Relaxed structures: CdPSe3

Biaxial strain was applied to CdPSe3 in the (0001) plane. Positive strain is tensile. Indices refer to the conventional cell of the ordered crystal (R-3). The atoms and the rest of the lattice relaxed, so that the only stress is the imposed one.

CdPSe3 (R-3), relaxed in r2SCAN+D3(BJ) (VASP):
{"group": "R-3", "cell": {"a": 6.518, "c": 20.127}, "sites": [["Cd", "6c", 0, 0, 0.1726], ["P", "6c", 0, 0, 0.4439], ["Se", "18f", 0.0056, 0.6529, 0.2545]]}

CdPSe3 (R-3), -2% biaxial strain in the (0001) plane, relaxed in r2SCAN+D3(BJ) (VASP):
{"group": "R-3", "cell": {"a": 6.387, "c": 20.399}, "sites": [["Cd", "6c", 0, 0, 0.1718], ["P", "6c", 0, 0, 0.4443], ["Se", "18f", 0.002, 0.654, 0.2547]]}

CdPSe3 (R-3), -2% biaxial strain in the (0001) plane, relaxed in rev-vdW-DF2 (Quantum ESPRESSO):
{"group": "R-3", "cell": {"a": 6.432, "c": 20.357}, "sites": [["Cd", "6c", 0, 0, 0.1763], ["P", "6c", 0, 0, 0.4435], ["Se", "18f", 0.0056, 0.3565, 0.7442]]}

CdPSe3 (R-3), -1% biaxial strain in the (0001) plane, relaxed in r2SCAN+D3(BJ) (VASP):
{"group": "R-3", "cell": {"a": 6.452, "c": 20.262}, "sites": [["Cd", "6c", 0, 0, 0.1723], ["P", "6c", 0, 0, 0.4441], ["Se", "18f", 0.0037, 0.6532, 0.2546]]}

CdPSe3 (R-3), -1% biaxial strain in the (0001) plane, relaxed in rev-vdW-DF2 (Quantum ESPRESSO):
{"group": "R-3", "cell": {"a": 6.498, "c": 20.211}, "sites": [["Cd", "6c", 0, 0, 0.1768], ["P", "6c", 0, 0, 0.4433], ["Se", "18f", 0.0037, 0.6468, 0.7442]]}

CdPSe3 (R-3), +1% biaxial strain in the (0001) plane, relaxed in r2SCAN+D3(BJ) (VASP):
{"group": "R-3", "cell": {"a": 6.583, "c": 20.004}, "sites": [["Cd", "6c", 0, 0, 0.1727], ["P", "6c", 0, 0, 0.4437], ["Se", "18f", 0.0075, 0.3547, 0.2544]]}

CdPSe3 (R-3), +1% biaxial strain in the (0001) plane, relaxed in rev-vdW-DF2 (Quantum ESPRESSO):
{"group": "R-3", "cell": {"a": 6.629, "c": 19.915}, "sites": [["Cd", "6c", 0, 0, 0.177], ["P", "6c", 0, 0, 0.4428], ["Se", "18f", 0.0009, 0.3567, 0.2558]]}

CdPSe3 (R-3), +2% biaxial strain in the (0001) plane, relaxed in r2SCAN+D3(BJ) (VASP):
{"group": "R-3", "cell": {"a": 6.648, "c": 19.881}, "sites": [["Cd", "6c", 0, 0, 0.1727], ["P", "6c", 0, 0, 0.4435], ["Se", "18f", 0.0096, 0.6531, 0.2544]]}

CdPSe3 (R-3), +2% biaxial strain in the (0001) plane, relaxed in rev-vdW-DF2 (Quantum ESPRESSO):
{"group": "R-3", "cell": {"a": 6.695, "c": 19.781}, "sites": [["Cd", "6c", 0, 0, 0.1764], ["P", "6c", 0, 0, 0.4425], ["Se", "18f", 0.0037, 0.3578, 0.2558]]}

CdPSe3 (R-3), +2% biaxial strain in the (0001) plane, other dimensions held, relaxed in r2SCAN+D3(BJ) (VASP):
{"group": "R-3", "cell": {"a": 6.648, "c": 20.139}, "sites": [["Cd", "6c", 0, 0, 0.1718], ["P", "6c", 0, 0, 0.4442], ["Se", "18f", 0.0106, 0.6549, 0.2534]]}

CdPSe3 (R-3), +2% biaxial strain in the (0001) plane, other dimensions held, relaxed in rev-vdW-DF2 (Quantum ESPRESSO):
{"group": "R-3", "cell": {"a": 6.695, "c": 20.067}, "sites": [["Cd", "6c", 0, 0, 0.1757], ["P", "6c", 0, 0, 0.4432], ["Se", "18f", 0.0043, 0.3573, 0.2548]]}
